Crystal record: BaSrPt2Sn6 (Amm2)

BaSrPt2Sn6 was derived from BaPtSn3 (I4mm) by replacing 50% of the Ba by Sr in an ordered pattern.

Method
Structure relaxed by r2SCAN in our DFT code. Relaxed separately: PBEsol (our DFT code) and the machine-learned potential SevenNet-l3i5.

Computing times, on virtual CPUs of a shared AMD EPYC server
Method | k-points | One run
r2SCAN (our DFT code) | 5×5×5 | 1.9 min on 1 CPU
PBEsol (our DFT code) | 5×5×5 | 73 s on 1 CPU
MS-PBEl (VASP) | 5×5×5 | not given
SCAN (VASP) | 5×5×5 | not given
HSE06 (our DFT code) | 5×5×5 | 1.8 min on 6 CPUs
SevenNet-l3i5 | n/a | under 1 s on 1 CPU
One run is the wall time to compute the 10-atom cell from scratch, at fixed geometry with those k-points, plus any analysis of its bands, orbitals and charges, which differs between methods.

The density of states is a broadened average over interpolated bands, and can be 20% or more from the value at the Fermi level itself.

Structure
Orthorhombic, Amm2 (No. 38), with a = 6.933 Å, b = 6.944 Å, c = 11.107 Å
Sn 2b (1/2, 0, 0.9151), 2a (0, 0, 0.4167), 8f (0.248, 0.248, 0.2518)
Sr 2a (0, 0, 0.9985)
Ba 2b (1/2, 0, 0.5006)
Pt 2a (0, 0, 0.6531), 2b (1/2, 0, 0.1513)

Properties
Formation energy (eV/atom): r2SCAN gives −0.690, PBEsol gives −0.692, SevenNet-l3i5 gives −0.651
Volume per atom (Å³): r2SCAN gives 26.74, PBEsol gives 26.12, SevenNet-l3i5 gives 27.52
Bulk modulus (GPa): r2SCAN gives 69, PBEsol gives 71, SevenNet-l3i5 gives 66
Density of states within 0.4 eV of E_F (states/eV per atom): r2SCAN gives 0.35, PBEsol gives 0.36
Shear modulus (GPa): r2SCAN gives 25, SevenNet-l3i5 gives 11
Debye temperature from elasticity (K): r2SCAN gives 194, SevenNet-l3i5 gives 129

It has no band gap in r2SCAN. It has none in HSE06 either.

Stability
At 0 K, PBEsol finds no imaginary vibration at the zone centre.